Relaxed structures: AuCu3

In AuCu3, one Au atom in 8 was replaced by Ca or Sc. All runs used one cell of 32 atoms, in which the atoms and the lattice relaxed.

AuCu3 (Pm-3m), relaxed in SG4 (VASP):
{"group": "Pm-3m", "cell": {"a": 3.714}, "sites": [["Au", "1a", 0, 0, 0], ["Cu", "3c", 0, 0.5, 0.5]]}

AuCu3 (Pm-3m), relaxed in r2SCAN+D3(BJ)+SOC (our DFT code):
{"group": "Pm-3m", "cell": {"a": 3.702}, "sites": [["Au", "1a", 0, 0, 0], ["Cu", "3c", 0, 0.5, 0.5]]}

Ca substituting for Au in AuCu3 (Pm-3m), 1 in 8, relaxed in r2SCAN (our DFT code):
{"group": "Pm-3m", "cell": {"a": 7.519}, "sites": [["Au", "1b", 0.5, 0.5, 0.5], ["Au", "3c", 0, 0.5, 0.5], ["Au", "3d", 0, 0, 0.5], ["Ca", "1a", 0, 0, 0], ["Cu", "12i", 0, 0.2564, 0.2564], ["Cu", "12j", 0.2509, 0.2509, 0.5]]}

Ca substituting for Au in AuCu3 (Pm-3m), 1 in 8, relaxed in PBEsol (our DFT code):
{"group": "Pm-3m", "cell": {"a": 7.475}, "sites": [["Au", "1b", 0.5, 0.5, 0.5], ["Au", "3c", 0, 0.5, 0.5], ["Au", "3d", 0, 0, 0.5], ["Ca", "1a", 0, 0, 0], ["Cu", "12i", 0, 0.256, 0.256], ["Cu", "12j", 0.2508, 0.2508, 0.5]]}

Ca substituting for Au in AuCu3 (Pm-3m), 1 in 8, relaxed in SG4 (VASP):
{"group": "Pm-3m", "cell": {"a": 7.48}, "sites": [["Au", "1b", 0.5, 0.5, 0.5], ["Au", "3c", 0, 0.5, 0.5], ["Au", "3d", 0, 0, 0.5], ["Ca", "1a", 0, 0, 0], ["Cu", "12i", 0, 0.2562, 0.2562], ["Cu", "12j", 0.2508, 0.2508, 0.5]]}

Ca substituting for Au in AuCu3 (Pm-3m), 1 in 8, relaxed in r2SCAN+D3(BJ)+SOC (our DFT code):
{"group": "Pm-3m", "cell": {"a": 7.454}, "sites": [["Au", "1b", 0.5, 0.5, 0.5], ["Au", "3c", 0, 0.5, 0.5], ["Au", "3d", 0, 0, 0.5], ["Ca", "1a", 0, 0, 0], ["Cu", "12i", 0, 0.2558, 0.2558], ["Cu", "12j", 0.2508, 0.2508, 0.5]]}

Ca substituting for Au in AuCu3 (Pm-3m), 1 in 8, relaxed in HSE06 (our DFT code):
{"group": "Pm-3m", "cell": {"a": 7.604}, "sites": [["Au", "1b", 0.5, 0.5, 0.5], ["Au", "3c", 0, 0.5, 0.5], ["Au", "3d", 0, 0, 0.5], ["Ca", "1a", 0, 0, 0], ["Cu", "12i", 0, 0.2574, 0.2574], ["Cu", "12j", 0.2509, 0.2509, 0.5]]}

Sc substituting for Au in AuCu3 (Pm-3m), 1 in 8, relaxed in r2SCAN (our DFT code):
{"group": "Pm-3m", "cell": {"a": 7.487}, "sites": [["Au", "1b", 0.5, 0.5, 0.5], ["Au", "3c", 0, 0.5, 0.5], ["Au", "3d", 0, 0, 0.5], ["Cu", "12i", 0, 0.2513, 0.2513], ["Cu", "12j", 0.2508, 0.2508, 0.5], ["Sc", "1a", 0, 0, 0]]}

Sc substituting for Au in AuCu3 (Pm-3m), 1 in 8, relaxed in PBEsol (our DFT code):
{"group": "Pm-3m", "cell": {"a": 7.445}, "sites": [["Au", "1b", 0.5, 0.5, 0.5], ["Au", "3c", 0, 0.5, 0.5], ["Au", "3d", 0, 0, 0.5], ["Cu", "12i", 0, 0.2512, 0.2512], ["Cu", "12j", 0.2507, 0.2507, 0.5], ["Sc", "1a", 0, 0, 0]]}

Sc substituting for Au in AuCu3 (Pm-3m), 1 in 8, relaxed in SG4 (VASP):
{"group": "Pm-3m", "cell": {"a": 7.45}, "sites": [["Au", "1b", 0.5, 0.5, 0.5], ["Au", "3c", 0, 0.5, 0.5], ["Au", "3d", 0, 0, 0.5], ["Cu", "12i", 0, 0.2516, 0.2516], ["Cu", "12j", 0.2507, 0.2507, 0.5], ["Sc", "1a", 0, 0, 0]]}

Sc substituting for Au in AuCu3 (Pm-3m), 1 in 8, relaxed in r2SCAN+D3(BJ)+SOC (our DFT code):
{"group": "Pm-3m", "cell": {"a": 7.424}, "sites": [["Au", "1b", 0.5, 0.5, 0.5], ["Au", "3c", 0, 0.5, 0.5], ["Au", "3d", 0, 0, 0.5], ["Cu", "12i", 0, 0.2512, 0.2512], ["Cu", "12j", 0.2507, 0.2507, 0.5], ["Sc", "1a", 0, 0, 0]]}

Sc substituting for Au in AuCu3 (Pm-3m), 1 in 8, relaxed in HSE06 (our DFT code):
{"group": "Pm-3m", "cell": {"a": 7.565}, "sites": [["Au", "1b", 0.5, 0.5, 0.5], ["Au", "3c", 0, 0.5, 0.5], ["Au", "3d", 0, 0, 0.5], ["Cu", "12i", 0, 0.2519, 0.2519], ["Cu", "12j", 0.2509, 0.2509, 0.5], ["Sc", "1a", 0, 0, 0]]}
